Crystal record: W3NbSi8 (P4/mmm)

This crystal was built from W3MoSi8 (P4/mmm; itself made from WSi2 by substitution) by replacing Mo by Nb.

The geometry is from r2SCAN (our DFT code, 500 eV cutoff) under symmetry constraints. Values from PBEsol (our DFT code) follow a separate relaxation.

Computing times, on virtual CPUs of a shared AMD EPYC server
Method | k-points | One run
r2SCAN (our DFT code) | 9×9×2 | 28 s on 1 CPU
PBEsol (our DFT code) | 9×9×2 | 25 s on 1 CPU
r2SCAN+SOC (our DFT code) | 9×9×2 | 66 s on 1 CPU
HLE17 (VASP) | 9×9×2 | not given
HSE06 (our DFT code) | 9×9×2 | 41 s on 4 CPUs
PBEsol+DMFT (w2dynamics) | 12×12×2 | not given
One run is the wall time to compute the 12-atom cell from scratch, at fixed geometry with those k-points, plus any analysis of its bands, orbitals and charges, which differs between methods. DMFT's k-points and times are for primitive cells, which can have fewer atoms, and one run covers its bands and all the iterations of its loop.

The resistivity is only the part that phonons cause in a perfect, ordered crystal, by the Boltzmann equation with harmonic phonons and no thermal expansion. In tests, half of 74 compounds measured 1.1 to 2 times r2SCAN's value, or 1.2 to 2.1 times PBEsol's, in part from their defects. A quarter measured more, carbides often several times as much, and a few about a third less than was computed. Spin-orbit coupling is left out, and can matter with W: in tests with Ta, W, Re, Ir and Pt, leaving it out put the resistivity 4 to 36% low. The mean over directions is the inverse of the mean conductivity, and is near a polycrystal's value.

Formation energy (eV/atom): r2SCAN gives −0.341, PBEsol gives −0.481
Volume per atom (Å³): r2SCAN gives 13.69, PBEsol gives 13.61
Resistivity from phonons at 300 K (mean over directions), in μΩ cm: r2SCAN gives 20.5, PBEsol gives 19.3
Bulk modulus (GPa): PBEsol gives 220

It has no band gap in r2SCAN, and the states at the Fermi level are mainly W d and Nb d. It has none in HSE06 either. Dynamical mean-field theory (PBEsol+DMFT in w2dynamics; U = 3 eV and J = 0.48 eV on Nb d) describes the paramagnet at 600 K. Such results depend on U and J. The paramagnet is a Fermi liquid. It has a mass enhancement of 1.0 and no large unscreened d moment.

At 0 K, r2SCAN finds no imaginary vibration in a supercell of 384 atoms.

{"space_group": "P4/mmm (No. 123)", "abc_angstrom": [3.221, 3.221, 15.826], "angles": [90, 90, 90], "sites": [["Si", "2g", 0, 0, 0.17], ["Si", "2g", 0, 0, 0.3344], ["Si", "2h", 0.5, 0.5, 0.4182], ["Si", "2h", 0.5, 0.5, 0.0867], ["Nb", "1a", 0, 0, 0], ["W", "2h", 0.5, 0.5, 0.2538], ["W", "1b", 0, 0, 0.5]]}